Magnetic moments of CdNi4O7 (C2/c)

The starting structure is that of CdAl4O7 (C2/c), with Al replaced by Ni.

VASP relaxed the atoms and the lattice in PBE+U, with PBE PAW potentials (O, Ni_pv, Cd), a 520 eV cutoff, Gaussian smearing of 0.05 eV, U = 6.2 eV on Ni d and 3×3×5 k-points along the computed cell's own vectors. r2SCAN was run once at that geometry, with no U, from the same starting spins. The spins are collinear and spin–orbit coupling is left out, so no moment has an orbital part. An atom's moment is the part within a sphere round it, so the atoms' moments needn't add up to the cell's. In a test, such moments on V to Ni lay typically 0.2 to 0.4 μB from measured ordered moments. In a test, a search of spin orders like the one below ended with antiparallel spins for three in four known antiferromagnets, and with parallel ones for seven in eight ferromagnets.

Computing times, on virtual CPUs of a shared Intel Xeon server
Method | k-points | Work | Runs | Total CPU time
PBE+U (VASP) | 3×3×5 | 1 cell of 24 atoms, relaxed | 29 | 34 h
r2SCAN (VASP) | 3×3×5 | 1 cell of 24 atoms, fixed geometry | 1 | 2.2 h
A total includes any relaxation, mostly from another method's geometry, and further runs for band edges, spin states, other properties or references, whose cells and meshes can differ.

The PBE+U formation energy is against the pure elements, each relaxed by the same method but with no U on Ni. It includes the fitted corrections of Wang et al. (2021) that the Materials Project uses: −0.687 eV for each O and −2.541 eV for each Ni. In a test on known compounds, such values lay typically 0.05 eV per atom from measured enthalpies, and over 0.18 in one case of ten. It doesn't show whether the crystal is stable against other compounds.

Property | Method and value
Net spin moment of the 24-atom cell | PBE+U gives 0.00 μB, r2SCAN gives 0.00 μB
Formation energy | PBE+U gives −0.836 eV/atom
Volume | PBE+U gives 13.19 Å³ per atom

In PBE+U the state given has antiparallel spins that cancel, and a gap at the computed k-points. Its spins started with sizes of 3 μB on Ni. The crystal was first relaxed from a start with parallel spins, and two other patterns of signs were then tried at that geometry. The lower lay 19 meV per atom of Ni below the first state, so it was relaxed in its turn and is the one given. The first had parallel spins, with a net moment of 16.00 μB for this cell. An order that wasn't tried may lie lower. The relaxation kept the symmetry of the atoms and their starting spins. Any distortions of under 0.02 Å were then averaged out.

The crystal is monoclinic (C2/c). Its 24-atom cell in JSON:
{"lattice_angstrom": [[6.6277, -4.8279, -0.1563], [6.6277, 4.8279, -0.1563], [-1.6521, 0.0, 4.9843]], "species": ["O", "O", "O", "O", "O", "O", "O", "O", "O", "O", "O", "O", "O", "O", "Ni", "Ni", "Ni", "Ni", "Ni", "Ni", "Ni", "Ni", "Cd", "Cd"], "fractional": [[0.44, 0.56, 0.25], [0.56, 0.44, 0.75], [0.0651, 0.1775, 0.6254], [0.8225, 0.9349, 0.8746], [0.9349, 0.8225, 0.3746], [0.1775, 0.0651, 0.1254], [0.8774, 0.3531, 0.132], [0.6469, 0.1226, 0.368], [0.1226, 0.6469, 0.868], [0.3531, 0.8774, 0.632], [0.753, 0.6055, 0.5236], [0.3945, 0.247, 0.9764], [0.247, 0.3945, 0.4764], [0.6055, 0.753, 0.0236], [0.0805, 0.2697, 0.3566], [0.7303, 0.9195, 0.1434], [0.9195, 0.7303, 0.6434], [0.2697, 0.0805, 0.8566], [0.6704, 0.5296, 0.1487], [0.4704, 0.3296, 0.3513], [0.3296, 0.4704, 0.8513], [0.5296, 0.6704, 0.6487], [0.1721, 0.8279, 0.25], [0.8279, 0.1721, 0.75]]}

Spin moments in μB, in the same order of atoms:
PBE+U: −0.05 0.05 0.08 0.08 −0.08 −0.08 0.25 0.25 −0.25 −0.25 −0.04 −0.04 0.04 0.04 2.00 2.00 −2.00 −2.00 −1.48 −1.48 1.48 1.48 −0.04 0.04
r2SCAN: −0.14 0.14 0.05 0.05 −0.05 −0.05 0.21 0.21 −0.21 −0.21 −0.09 −0.09 0.09 0.09 1.76 1.76 −1.76 −1.76 −1.08 −1.08 1.08 1.08 −0.03 0.03